Relaxed structures: AsF5

In AsF5, every As atom was replaced by P, Sb or Bi. Each began in the structure of AsF5, and the atoms and the lattice relaxed within its symmetry.

AsF5 (P63/mmc), relaxed in r2SCAN+D3(BJ) (VASP) (doubtful):
{"group": "P6_3/mmc", "cell": {"a": 5.575, "c": 6.136}, "sites": [["As", "2c", "1/3", "2/3", 0.25], ["F", "4f", "1/3", "2/3", 0.5313], ["F", "6h", 0.1589, 0.3177, 0.25]]}

AsF5 (P63/mmc), relaxed in rev-vdW-DF2 (VASP):
{"group": "P6_3/mmc", "cell": {"a": 5.687, "c": 6.24}, "sites": [["As", "2c", "1/3", "2/3", 0.25], ["F", "4f", "1/3", "2/3", 0.5305], ["F", "6h", 0.1595, 0.3191, 0.25]]}

AsF5 (P63/mmc), relaxed in optB88-vdW (SIESTA):
{"group": "P6_3/mmc", "cell": {"a": 5.497, "c": 5.973}, "sites": [["As", "2c", "1/3", "2/3", 0.25], ["F", "4f", "1/3", "2/3", 0.5464], ["F", "6h", 0.152, 0.3041, 0.25]]}

PF5 (P63/mmc), relaxed in r2SCAN+D3(BJ) (VASP) (doubtful):
{"group": "P6_3/mmc", "cell": {"a": 5.38, "c": 5.937}, "sites": [["F", "4f", "1/3", "2/3", 0.5189], ["F", "6h", 0.1684, 0.3368, 0.25], ["P", "2c", "1/3", "2/3", 0.25]]}

PF5 (P63/mmc), relaxed in rev-vdW-DF2 (VASP):
{"group": "P6_3/mmc", "cell": {"a": 5.477, "c": 6.031}, "sites": [["F", "4f", "1/3", "2/3", 0.5172], ["F", "6h", 0.1693, 0.3386, 0.25], ["P", "2c", "1/3", "2/3", 0.25]]}

PF5 (P63/mmc), relaxed in optB88-vdW (SIESTA):
{"group": "P6_3/mmc", "cell": {"a": 5.288, "c": 5.744}, "sites": [["F", "4f", "1/3", "2/3", 0.5342], ["F", "6h", 0.1608, 0.3217, 0.25], ["P", "2c", "1/3", "2/3", 0.25]]}

SbF5 (P63/mmc), relaxed in r2SCAN+D3(BJ) (VASP) (doubtful):
{"group": "P6_3/mmc", "cell": {"a": 5.805, "c": 6.449}, "sites": [["F", "4f", "1/3", "2/3", 0.5421], ["F", "6h", 0.1496, 0.2992, 0.25], ["Sb", "2c", "1/3", "2/3", 0.25]]}

SbF5 (P63/mmc), relaxed in rev-vdW-DF2 (VASP):
{"group": "P6_3/mmc", "cell": {"a": 5.912, "c": 6.553}, "sites": [["F", "4f", "1/3", "2/3", 0.5408], ["F", "6h", 0.1506, 0.3011, 0.25], ["Sb", "2c", "1/3", "2/3", 0.25]]}

SbF5 (P63/mmc), relaxed in optB88-vdW (SIESTA):
{"group": "P6_3/mmc", "cell": {"a": 5.727, "c": 6.301}, "sites": [["F", "4f", "1/3", "2/3", 0.5573], ["F", "6h", 0.1426, 0.2852, 0.25], ["Sb", "2c", "1/3", "2/3", 0.25]]}

BiF5 (P63/mmc), unstable to distortion according to a learned potential, relaxed in r2SCAN+D3(BJ) (VASP) (doubtful):
{"group": "P6_3/mmc", "cell": {"a": 5.949, "c": 6.626}, "sites": [["Bi", "2c", "1/3", "2/3", 0.25], ["F", "4f", "1/3", "2/3", 0.5523], ["F", "6h", 0.1429, 0.2858, 0.25]]}

BiF5 (P63/mmc), unstable to distortion according to a learned potential, relaxed in rev-vdW-DF2 (VASP):
{"group": "P6_3/mmc", "cell": {"a": 6.055, "c": 6.724}, "sites": [["Bi", "2c", "1/3", "2/3", 0.25], ["F", "4f", "1/3", "2/3", 0.551], ["F", "6h", 0.144, 0.288, 0.25]]}

BiF5 (P63/mmc), unstable to distortion according to a learned potential, relaxed in optB88-vdW (SIESTA):
{"group": "P6_3/mmc", "cell": {"a": 5.865, "c": 6.473}, "sites": [["Bi", "2c", "1/3", "2/3", 0.25], ["F", "4f", "1/3", "2/3", 0.5679], ["F", "6h", 0.1357, 0.2713, 0.25]]}

PF5 (P63/mmc), held on the lattice of AsF5, relaxed in r2SCAN+D3(BJ) (VASP) (doubtful):
{"group": "P6_3/mmc", "cell": {"a": 5.576, "c": 6.135}, "sites": [["F", "4f", "1/3", "2/3", 0.5103], ["F", "6h", 0.1739, 0.3479, 0.25], ["P", "2c", "1/3", "2/3", 0.25]]}

PF5 (P63/mmc), held on the lattice of AsF5, relaxed in rev-vdW-DF2 (VASP):
{"group": "P6_3/mmc", "cell": {"a": 5.686, "c": 6.24}, "sites": [["F", "4f", "1/3", "2/3", 0.5082], ["F", "6h", 0.175, 0.3501, 0.25], ["P", "2c", "1/3", "2/3", 0.25]]}

PF5 (P63/mmc), held on the lattice of AsF5, relaxed in optB88-vdW (SIESTA):
{"group": "P6_3/mmc", "cell": {"a": 5.497, "c": 5.974}, "sites": [["F", "4f", "1/3", "2/3", 0.5241], ["F", "6h", 0.1666, 0.3332, 0.25], ["P", "2c", "1/3", "2/3", 0.25]]}
